Monoclinic MnNbO4 from first principles

MnNbO4 was modelled from FeNbO4 (P2/c) by replacing Fe by Mn.

How was it computed?
Structure relaxed by r2SCAN in our DFT code. Also run on that structure: the hybrid HSE06 (our DFT code). Relaxed separately: PBEsol (our DFT code) and the machine-learned potential CHGNet 0.3.0.

Computing times, on virtual CPUs of a shared Intel Xeon (Granite Rapids) server
Method | k-points | One run
r2SCAN (our DFT code) | 7×6×6 | 2.5 min on 4 CPUs
r2SCAN (VASP) | 7×6×6 | not given
PBEsol (our DFT code) | 7×6×6 | 3.8 min on 2 CPUs
r2SCAN (our DFT code, second run) | 7×6×6 | 2.7 min on 2 CPUs
HSE06 (our DFT code) | 4×3×4 | 2.7 min on 4 CPUs
CHGNet 0.3.0 | n/a | under 1 s on 1 CPU
One run is the wall time to compute the 12-atom cell from scratch, at fixed geometry with those k-points, plus any analysis of its bands, orbitals and charges, which differs between methods.

A machine-learned potential finds that this structure, once disturbed, distorts and gains at least 13 meV per atom. The formation energy's elemental references include antiferromagnetic fcc Mn. The density of states is a broadened average over interpolated bands, and can be 20% or more from the value at the Fermi level itself. Bulk MnNbO4 was computed with parallel spins. At its relaxed geometry under PBEsol, the lower of two antiparallel starts ends about 25 meV per magnetic atom lower, so the moment, gap and stability given are not the ground state's.

Where are the atoms?
{"space_group": "P2/c (No. 13)", "abc_angstrom": [4.654, 5.671, 4.952], "angles": [90, 91.23, 90], "sites": [["O", "4g", 0.2736, 0.3762, 0.4314], ["O", "4g", 0.2232, 0.1144, 0.9258], ["Mn", "2f", 0.5, 0.661, 0.25], ["Nb", "2e", 0, 0.1742, 0.25]]}

What is known of its stability?
At 0 K, CHGNet 0.3.0 finds it unstable against strain.

What does the calculation predict?
Band gap (eV): r2SCAN gives 0.11, HSE06 gives 1.64, PBEsol gives 0.00
Formation energy (eV/atom): r2SCAN gives −2.553, PBEsol gives −2.265
Spin moment per atom (μB): r2SCAN gives 0.67, HSE06 gives 0.67, PBEsol gives 0.67
Volume per atom (Å³): r2SCAN gives 10.89, PBEsol gives 10.62, CHGNet 0.3.0 gives 11.47
Density of states within 0.4 eV of E_F (states/eV per atom): PBEsol gives 0.27

The r2SCAN gap is so narrow that the bands may be crossed or inverted.